Relaxed structures: Al5PSb4

In Al5PSb4, one Al atom in 20 (site 1 of 5) was replaced by Zn, Cd or Pb. All runs used one cell of 40 atoms, in which the atoms and the lattice relaxed.

Al5PSb4 (R3m), relaxed in SOGGA11 (VASP):
{"group": "R3m", "cell": {"a": 4.266, "c": 52.328}, "sites": [["Al", "3a", 0, 0, 0.005], ["Al", "3a", 0, 0, 0.2], ["Al", "3a", 0, 0, 0.3947], ["Al", "3a", 0, 0, 0.6024], ["Al", "3a", 0, 0, 0.7975], ["P", "3a", 0, 0, 0.3494], ["Sb", "3a", 0, 0, 0.1491], ["Sb", "3a", 0, 0, 0.5515], ["Sb", "3a", 0, 0, 0.7465], ["Sb", "3a", 0, 0, 0.9539]]}

Al5PSb4 (R3m), relaxed in r2SCAN+rVV10 (our DFT code):
{"group": "R3m", "cell": {"a": 4.259, "c": 52.209}, "sites": [["Al", "3a", 0, 0, 0.2023], ["Al", "3a", 0, 0, 0.3979], ["Al", "3a", 0, 0, 0.6046], ["Al", "3a", 0, 0, 0.8001], ["Al", "3a", 0, 0, 0.9957], ["P", "3a", 0, 0, 0.6501], ["Sb", "3a", 0, 0, 0.0466], ["Sb", "3a", 0, 0, 0.2531], ["Sb", "3a", 0, 0, 0.4488], ["Sb", "3a", 0, 0, 0.851]]}

Zn substituting for Al (site 1 of 5) in Al5PSb4 (R3m), 1 in 20, relaxed in r2SCAN (our DFT code):
{"group": "R3m", "cell": {"a": 8.508, "c": 52.66}, "sites": [["Al", "3a", 0, 0, 0.2021], ["Al", "3a", 0, 0, 0.3976], ["Al", "3a", 0, 0, 0.6055], ["Al", "3a", 0, 0, 0.8005], ["Al", "9b", 0.0001, 0.5001, 0.2029], ["Al", "9b", 0.0067, 0.5033, 0.9949], ["Al", "9b", 0.1669, 0.3338, 0.1335], ["Al", "9b", 0.1681, 0.3362, 0.939], ["Al", "9b", 0.1685, 0.3369, 0.7312], ["P", "3a", 0, 0, 0.6504], ["P", "9b", 0.1683, 0.3365, 0.9836], ["Sb", "3a", 0, 0, 0.0455], ["Sb", "3a", 0, 0, 0.2522], ["Sb", "3a", 0, 0, 0.4483], ["Sb", "3a", 0, 0, 0.8511], ["Sb", "9b", 0.0007, 0.5003, 0.4487], ["Sb", "9b", 0.167, 0.334, 0.5867], ["Sb", "9b", 0.1672, 0.3345, 0.1841], ["Sb", "9b", 0.1673, 0.3345, 0.3795], ["Zn", "3a", 0, 0, 0.9948]]}

Zn substituting for Al (site 1 of 5) in Al5PSb4 (R3m), 1 in 20, relaxed in PBEsol (our DFT code):
{"group": "R3m", "cell": {"a": 8.473, "c": 52.502}, "sites": [["Al", "3a", 0, 0, 0.2021], ["Al", "3a", 0, 0, 0.3974], ["Al", "3a", 0, 0, 0.6056], ["Al", "3a", 0, 0, 0.8005], ["Al", "9b", 0.0001, 0.5001, 0.203], ["Al", "9b", 0.0062, 0.5031, 0.9948], ["Al", "9b", 0.167, 0.3339, 0.1335], ["Al", "9b", 0.1681, 0.3363, 0.9392], ["Al", "9b", 0.1688, 0.3376, 0.7312], ["P", "3a", 0, 0, 0.6506], ["P", "9b", 0.1672, 0.3344, 0.9839], ["Sb", "3a", 0, 0, 0.045], ["Sb", "3a", 0, 0, 0.2523], ["Sb", "3a", 0, 0, 0.4481], ["Sb", "3a", 0, 0, 0.8511], ["Sb", "9b", 0.0006, 0.5003, 0.4485], ["Sb", "9b", 0.1671, 0.3342, 0.5868], ["Sb", "9b", 0.1673, 0.3347, 0.1841], ["Sb", "9b", 0.1675, 0.335, 0.3793], ["Zn", "3a", 0, 0, 0.9945]]}

Zn substituting for Al (site 1 of 5) in Al5PSb4 (R3m), 1 in 20, relaxed in SOGGA11 (VASP):
{"group": "R3m", "cell": {"a": 8.49, "c": 52.759}, "sites": [["Al", "3a", 0, 0, 0.2015], ["Al", "3a", 0, 0, 0.3967], ["Al", "3a", 0, 0, 0.6062], ["Al", "3a", 0, 0, 0.8012], ["Al", "9b", 0.0007, 0.5003, 0.2036], ["Al", "9b", 0.0064, 0.5032, 0.9943], ["Al", "9b", 0.1678, 0.3356, 0.1334], ["Al", "9b", 0.169, 0.338, 0.7314], ["Al", "9b", 0.1693, 0.3387, 0.9395], ["P", "3a", 0, 0, 0.6509], ["P", "9b", 0.1693, 0.3386, 0.9839], ["Sb", "3a", 0, 0, 0.0446], ["Sb", "3a", 0, 0, 0.2517], ["Sb", "3a", 0, 0, 0.4473], ["Sb", "3a", 0, 0, 0.8517], ["Sb", "9b", 0.0013, 0.5007, 0.4487], ["Sb", "9b", 0.1672, 0.3344, 0.5873], ["Sb", "9b", 0.1683, 0.3365, 0.3789], ["Sb", "9b", 0.1683, 0.3366, 0.184], ["Zn", "3a", 0, 0, 0.9933]]}

Zn substituting for Al (site 1 of 5) in Al5PSb4 (R3m), 1 in 20, relaxed in r2SCAN+rVV10 (our DFT code):
{"group": "R3m", "cell": {"a": 8.48, "c": 52.512}, "sites": [["Al", "3a", 0, 0, 0.2021], ["Al", "3a", 0, 0, 0.3975], ["Al", "3a", 0, 0, 0.6055], ["Al", "3a", 0, 0, 0.8005], ["Al", "9b", 0.0001, 0.5001, 0.2029], ["Al", "9b", 0.0064, 0.5032, 0.9949], ["Al", "9b", 0.1669, 0.3338, 0.1335], ["Al", "9b", 0.1681, 0.3361, 0.9391], ["Al", "9b", 0.1686, 0.3371, 0.7312], ["P", "3a", 0, 0, 0.6504], ["P", "9b", 0.168, 0.336, 0.9837], ["Sb", "3a", 0, 0, 0.0453], ["Sb", "3a", 0, 0, 0.2522], ["Sb", "3a", 0, 0, 0.4483], ["Sb", "3a", 0, 0, 0.8511], ["Sb", "9b", 0.0007, 0.5003, 0.4486], ["Sb", "9b", 0.167, 0.3341, 0.5867], ["Sb", "9b", 0.1673, 0.3345, 0.1841], ["Sb", "9b", 0.1673, 0.3347, 0.3795], ["Zn", "3a", 0, 0, 0.9947]]}

Zn substituting for Al (site 1 of 5) in Al5PSb4 (R3m), 1 in 20, relaxed in HSE06 (our DFT code):
{"group": "R3m", "cell": {"a": 8.499, "c": 52.611}, "sites": [["Al", "3a", 0, 0, 0.202], ["Al", "3a", 0, 0, 0.3975], ["Al", "3a", 0, 0, 0.6056], ["Al", "3a", 0, 0, 0.8006], ["Al", "9b", 0.0002, 0.5001, 0.203], ["Al", "9b", 0.0069, 0.5034, 0.9949], ["Al", "9b", 0.1669, 0.3339, 0.1335], ["Al", "9b", 0.1683, 0.3366, 0.7312], ["Al", "9b", 0.1683, 0.3367, 0.939], ["P", "3a", 0, 0, 0.6504], ["P", "9b", 0.1689, 0.3378, 0.9835], ["Sb", "3a", 0, 0, 0.0457], ["Sb", "3a", 0, 0, 0.2521], ["Sb", "3a", 0, 0, 0.4482], ["Sb", "3a", 0, 0, 0.8512], ["Sb", "9b", 0.0009, 0.5005, 0.4486], ["Sb", "9b", 0.167, 0.334, 0.5867], ["Sb", "9b", 0.1673, 0.3346, 0.3795], ["Sb", "9b", 0.1673, 0.3347, 0.1841], ["Zn", "3a", 0, 0, 0.9948]]}

Cd substituting for Al (site 1 of 5) in Al5PSb4 (R3m), 1 in 20, relaxed in r2SCAN (our DFT code):
{"group": "R3m", "cell": {"a": 8.541, "c": 52.751}, "sites": [["Al", "3a", 0, 0, 0.1987], ["Al", "3a", 0, 0, 0.3944], ["Al", "3a", 0, 0, 0.6026], ["Al", "3a", 0, 0, 0.7989], ["Al", "9b", 0.0005, 0.5002, 0.6015], ["Al", "9b", 0.0012, 0.5006, 0.2], ["Al", "9b", 0.0059, 0.5029, 0.3949], ["Al", "9b", 0.1671, 0.3342, 0.1304], ["Al", "9b", 0.1706, 0.3411, 0.3385], ["Cd", "3a", 0, 0, 0.0055], ["P", "3a", 0, 0, 0.3496], ["P", "9b", 0.0163, 0.5081, 0.3506], ["Sb", "3a", 0, 0, 0.1482], ["Sb", "3a", 0, 0, 0.5519], ["Sb", "3a", 0, 0, 0.749], ["Sb", "3a", 0, 0, 0.9521], ["Sb", "9b", 0.0003, 0.5001, 0.7466], ["Sb", "9b", 0.0013, 0.5006, 0.9538], ["Sb", "9b", 0.0025, 0.5012, 0.1493], ["Sb", "9b", 0.1679, 0.3358, 0.8842]]}

Cd substituting for Al (site 1 of 5) in Al5PSb4 (R3m), 1 in 20, relaxed in PBEsol (our DFT code):
{"group": "R3m", "cell": {"a": 8.507, "c": 52.575}, "sites": [["Al", "3a", 0, 0, 0.1986], ["Al", "3a", 0, 0, 0.3943], ["Al", "3a", 0, 0, 0.6028], ["Al", "3a", 0, 0, 0.7989], ["Al", "9b", 0.0008, 0.5004, 0.6016], ["Al", "9b", 0.0014, 0.5007, 0.2], ["Al", "9b", 0.0061, 0.503, 0.3948], ["Al", "9b", 0.1672, 0.3343, 0.1302], ["Al", "9b", 0.1702, 0.3403, 0.3386], ["Cd", "3a", 0, 0, 0.0058], ["P", "3a", 0, 0, 0.3494], ["P", "9b", 0.0142, 0.5071, 0.3503], ["Sb", "3a", 0, 0, 0.1481], ["Sb", "3a", 0, 0, 0.5521], ["Sb", "3a", 0, 0, 0.7489], ["Sb", "3a", 0, 0, 0.9525], ["Sb", "9b", 0.0004, 0.5002, 0.7464], ["Sb", "9b", 0.0017, 0.5008, 0.954], ["Sb", "9b", 0.0028, 0.5014, 0.1494], ["Sb", "9b", 0.168, 0.3359, 0.8843]]}

Cd substituting for Al (site 1 of 5) in Al5PSb4 (R3m), 1 in 20, relaxed in SOGGA11 (VASP):
{"group": "R3m", "cell": {"a": 8.526, "c": 52.824}, "sites": [["Al", "3a", 0, 0, 0.2002], ["Al", "3a", 0, 0, 0.3965], ["Al", "3a", 0, 0, 0.6063], ["Al", "3a", 0, 0, 0.8022], ["Al", "9b", 0.0017, 0.5008, 0.2038], ["Al", "9b", 0.0063, 0.5032, 0.9942], ["Al", "9b", 0.1667, 0.3334, 0.7319], ["Al", "9b", 0.1682, 0.3365, 0.1332], ["Al", "9b", 0.1714, 0.3429, 0.939], ["Cd", "3a", 0, 0, 0.9932], ["P", "3a", 0, 0, 0.6509], ["P", "9b", 0.1766, 0.3532, 0.9832], ["Sb", "3a", 0, 0, 0.0474], ["Sb", "3a", 0, 0, 0.2502], ["Sb", "3a", 0, 0, 0.447], ["Sb", "3a", 0, 0, 0.8526], ["Sb", "9b", 0.0038, 0.5019, 0.4492], ["Sb", "9b", 0.1671, 0.3342, 0.5875], ["Sb", "9b", 0.1682, 0.3364, 0.3788], ["Sb", "9b", 0.1693, 0.3386, 0.1838]]}

Cd substituting for Al (site 1 of 5) in Al5PSb4 (R3m), 1 in 20, relaxed in r2SCAN+rVV10 (our DFT code):
{"group": "R3m", "cell": {"a": 8.513, "c": 52.6}, "sites": [["Al", "3a", 0, 0, 0.2011], ["Al", "3a", 0, 0, 0.3974], ["Al", "3a", 0, 0, 0.6056], ["Al", "3a", 0, 0, 0.8014], ["Al", "9b", 0.0009, 0.5005, 0.203], ["Al", "9b", 0.0073, 0.5037, 0.9949], ["Al", "9b", 0.167, 0.3339, 0.7318], ["Al", "9b", 0.1673, 0.3346, 0.1334], ["Al", "9b", 0.1697, 0.3393, 0.9385], ["Cd", "3a", 0, 0, 0.9943], ["P", "3a", 0, 0, 0.6505], ["P", "9b", 0.1747, 0.3493, 0.9829], ["Sb", "3a", 0, 0, 0.0478], ["Sb", "3a", 0, 0, 0.251], ["Sb", "3a", 0, 0, 0.448], ["Sb", "3a", 0, 0, 0.8518], ["Sb", "9b", 0.0025, 0.5013, 0.4491], ["Sb", "9b", 0.1668, 0.3336, 0.5868], ["Sb", "9b", 0.1674, 0.3347, 0.3795], ["Sb", "9b", 0.168, 0.336, 0.1839]]}

Cd substituting for Al (site 1 of 5) in Al5PSb4 (R3m), 1 in 20, relaxed in HSE06 (our DFT code):
{"group": "R3m", "cell": {"a": 8.529, "c": 52.708}, "sites": [["Al", "3a", 0, 0, 0.2011], ["Al", "3a", 0, 0, 0.3973], ["Al", "3a", 0, 0, 0.6056], ["Al", "3a", 0, 0, 0.8014], ["Al", "9b", 0.0009, 0.5005, 0.2031], ["Al", "9b", 0.0077, 0.5039, 0.9949], ["Al", "9b", 0.1668, 0.3336, 0.7317], ["Al", "9b", 0.1673, 0.3346, 0.1334], ["Al", "9b", 0.1698, 0.3395, 0.9384], ["Cd", "3a", 0, 0, 0.9946], ["P", "3a", 0, 0, 0.6504], ["P", "9b", 0.1748, 0.3496, 0.9828], ["Sb", "3a", 0, 0, 0.048], ["Sb", "3a", 0, 0, 0.251], ["Sb", "3a", 0, 0, 0.448], ["Sb", "3a", 0, 0, 0.8518], ["Sb", "9b", 0.0026, 0.5013, 0.4491], ["Sb", "9b", 0.1668, 0.3336, 0.5868], ["Sb", "9b", 0.1673, 0.3346, 0.3795], ["Sb", "9b", 0.168, 0.3359, 0.1839]]}

Pb substituting for Al (site 1 of 5) in Al5PSb4 (R3m), 1 in 20, spin-polarized, relaxed in r2SCAN (our DFT code):
{"group": "R3m", "cell": {"a": 8.618, "c": 52.396}, "sites": [["Al", "3a", 0, 0, 0.2002], ["Al", "3a", 0, 0, 0.3976], ["Al", "3a", 0, 0, 0.605], ["Al", "3a", 0, 0, 0.8011], ["Al", "9b", 0.0006, 0.5003, 0.2026], ["Al", "9b", 0.004, 0.502, 0.9956], ["Al", "9b", 0.0047, 0.5024, 0.3986], ["Al", "9b", 0.1675, 0.3351, 0.1332], ["Al", "9b", 0.1703, 0.3405, 0.937], ["P", "3a", 0, 0, 0.6503], ["P", "9b", 0.1839, 0.3678, 0.9821], ["Pb", "3a", 0, 0, 0.994], ["Sb", "3a", 0, 0, 0.0503], ["Sb", "3a", 0, 0, 0.2506], ["Sb", "3a", 0, 0, 0.4485], ["Sb", "3a", 0, 0, 0.852], ["Sb", "9b", 0.0001, 0.5, 0.2537], ["Sb", "9b", 0.002, 0.501, 0.4496], ["Sb", "9b", 0.1667, 0.3334, 0.3801], ["Sb", "9b", 0.1681, 0.3362, 0.1842]]}

Pb substituting for Al (site 1 of 5) in Al5PSb4 (R3m), 1 in 20, spin-polarized, relaxed in PBEsol (our DFT code):
{"group": "R3m", "cell": {"a": 8.589, "c": 52.193}, "sites": [["Al", "3a", 0, 0, 0.1988], ["Al", "3a", 0, 0, 0.395], ["Al", "3a", 0, 0, 0.6025], ["Al", "3a", 0, 0, 0.7998], ["Al", "9b", 0.0019, 0.501, 0.2001], ["Al", "9b", 0.0073, 0.5036, 0.3962], ["Al", "9b", 0.167, 0.334, 0.1306], ["Al", "9b", 0.1681, 0.3362, 0.3378], ["Al", "9b", 0.169, 0.3381, 0.9348], ["P", "3a", 0, 0, 0.3495], ["P", "9b", 0.0337, 0.5168, 0.351], ["Pb", "3a", 0, 0, 0.0063], ["Sb", "3a", 0, 0, 0.1479], ["Sb", "3a", 0, 0, 0.5516], ["Sb", "3a", 0, 0, 0.7494], ["Sb", "3a", 0, 0, 0.95], ["Sb", "9b", 0.0001, 0.5001, 0.9534], ["Sb", "9b", 0.0032, 0.5016, 0.1491], ["Sb", "9b", 0.1667, 0.3333, 0.0795], ["Sb", "9b", 0.1676, 0.3353, 0.8838]]}

Pb substituting for Al (site 1 of 5) in Al5PSb4 (R3m), 1 in 20, spin-polarized, relaxed in SOGGA11 (VASP):
{"group": "R3m", "cell": {"a": 8.612, "c": 52.242}, "sites": [["Al", "3a", 0, 0, 0.1986], ["Al", "3a", 0, 0, 0.3944], ["Al", "3a", 0, 0, 0.6034], ["Al", "3a", 0, 0, 0.8012], ["Al", "9b", 0.004, 0.502, 0.2002], ["Al", "9b", 0.0117, 0.5058, 0.3959], ["Al", "9b", 0.1667, 0.3335, 0.1298], ["Al", "9b", 0.1672, 0.3345, 0.3381], ["Al", "9b", 0.1685, 0.337, 0.9348], ["P", "3a", 0, 0, 0.3491], ["P", "9b", 0.0379, 0.5189, 0.3508], ["Pb", "3a", 0, 0, 0.0079], ["Sb", "3a", 0, 0, 0.1475], ["Sb", "3a", 0, 0, 0.5525], ["Sb", "3a", 0, 0, 0.7505], ["Sb", "3a", 0, 0, 0.9509], ["Sb", "9b", 0.0009, 0.5004, 0.7453], ["Sb", "9b", 0.0016, 0.5008, 0.9536], ["Sb", "9b", 0.0064, 0.5032, 0.1491], ["Sb", "9b", 0.1675, 0.335, 0.8836]]}

Pb substituting for Al (site 1 of 5) in Al5PSb4 (R3m), 1 in 20, spin-polarized, relaxed in r2SCAN+rVV10 (our DFT code):
{"group": "R3m", "cell": {"a": 8.591, "c": 52.226}, "sites": [["Al", "3a", 0, 0, 0.2002], ["Al", "3a", 0, 0, 0.3976], ["Al", "3a", 0, 0, 0.605], ["Al", "3a", 0, 0, 0.8011], ["Al", "9b", 0.0006, 0.5003, 0.2027], ["Al", "9b", 0.0034, 0.5017, 0.9957], ["Al", "9b", 0.0045, 0.5023, 0.3986], ["Al", "9b", 0.1676, 0.3352, 0.1332], ["Al", "9b", 0.1703, 0.3407, 0.9371], ["P", "3a", 0, 0, 0.6504], ["P", "9b", 0.184, 0.3679, 0.9822], ["Pb", "3a", 0, 0, 0.9937], ["Sb", "3a", 0, 0, 0.0501], ["Sb", "3a", 0, 0, 0.2506], ["Sb", "3a", 0, 0, 0.4484], ["Sb", "3a", 0, 0, 0.852], ["Sb", "9b", 0.0019, 0.5009, 0.4496], ["Sb", "9b", 0.1667, 0.3333, 0.5871], ["Sb", "9b", 0.1667, 0.3335, 0.3801], ["Sb", "9b", 0.1682, 0.3364, 0.1842]]}

Pb substituting for Al (site 1 of 5) in Al5PSb4 (R3m), 1 in 20, spin-polarized, relaxed in HSE06 (our DFT code):
{"group": "R3m", "cell": {"a": 8.602, "c": 52.354}, "sites": [["Al", "3a", 0, 0, 0.1989], ["Al", "3a", 0, 0, 0.395], ["Al", "3a", 0, 0, 0.6023], ["Al", "3a", 0, 0, 0.7997], ["Al", "9b", 0.0017, 0.5008, 0.2001], ["Al", "9b", 0.0073, 0.5036, 0.3963], ["Al", "9b", 0.1669, 0.3339, 0.1307], ["Al", "9b", 0.1686, 0.3372, 0.3376], ["Al", "9b", 0.1689, 0.3377, 0.9348], ["P", "3a", 0, 0, 0.3496], ["P", "9b", 0.0336, 0.5168, 0.3512], ["Pb", "3a", 0, 0, 0.0063], ["Sb", "3a", 0, 0, 0.148], ["Sb", "3a", 0, 0, 0.5515], ["Sb", "3a", 0, 0, 0.7494], ["Sb", "3a", 0, 0, 0.9501], ["Sb", "9b", 0.0029, 0.5014, 0.1491], ["Sb", "9b", 0.1667, 0.3333, 0.2866], ["Sb", "9b", 0.1667, 0.3334, 0.0796], ["Sb", "9b", 0.1676, 0.3352, 0.8838]]}
